Relaxed structures: Fe3Pt

Films of Fe3Pt with (111) faces were cut to different thicknesses. Each has the bulk's composition, and bare surfaces. The in-plane lattice was held at the bulk's, and all atoms relaxed.

The (111) surface of Fe3Pt (Pm-3m), 4.2 Å film, spin-polarized, relaxed in PBEsol (GPAW):
8
Lattice="5.2172 0 0 -2.6086 4.5182 0 0 0 15.122" pbc="T T F"
Fe 0 1.478 6.494
Pt 2.609 1.506 6.511
Fe -1.329 3.779 6.494
Fe 1.329 3.779 6.494
Fe 1.28 0.739 8.628
Fe 3.937 0.739 8.628
Pt 0 3.012 8.611
Fe 2.609 3.04 8.628

The (111) surface of Fe3Pt (Pm-3m), 6.4 Å film, spin-polarized, relaxed in PBEsol (GPAW):
12
Lattice="5.2172 0 0 -2.6086 4.5182 0 0 0 17.244" pbc="T T F"
Fe 0 1.487 6.493
Pt 2.609 1.506 6.474
Fe -1.321 3.775 6.493
Fe 1.321 3.775 6.493
Fe 1.304 0.753 8.622
Fe 3.913 0.753 8.622
Pt 0 3.012 8.622
Fe 2.609 3.012 8.622
Pt 0 0 10.77
Fe 2.609 0.019 10.751
Fe 1.321 2.249 10.751
Fe 3.896 2.249 10.751

The (111) surface of Fe3Pt (Pm-3m), 8.5 Å film, spin-polarized, relaxed in PBEsol (GPAW):
16
Lattice="5.2172 0 0 -2.6086 4.5182 0 0 0 19.366" pbc="T T F"
Fe 0 1.477 6.498
Pt 2.609 1.506 6.492
Fe -1.33 3.78 6.498
Fe 1.33 3.78 6.498
Fe 1.297 0.749 8.631
Fe 3.92 0.749 8.631
Pt 0 3.012 8.594
Fe 2.609 3.02 8.631
Fe -1.297 2.263 10.735
Fe 1.297 2.263 10.735
Fe 0 4.51 10.735
Pt 0 0 10.772
Fe 0 1.535 12.868
Pt 2.609 1.506 12.874
Fe -1.279 3.751 12.868
Fe 1.279 3.751 12.868
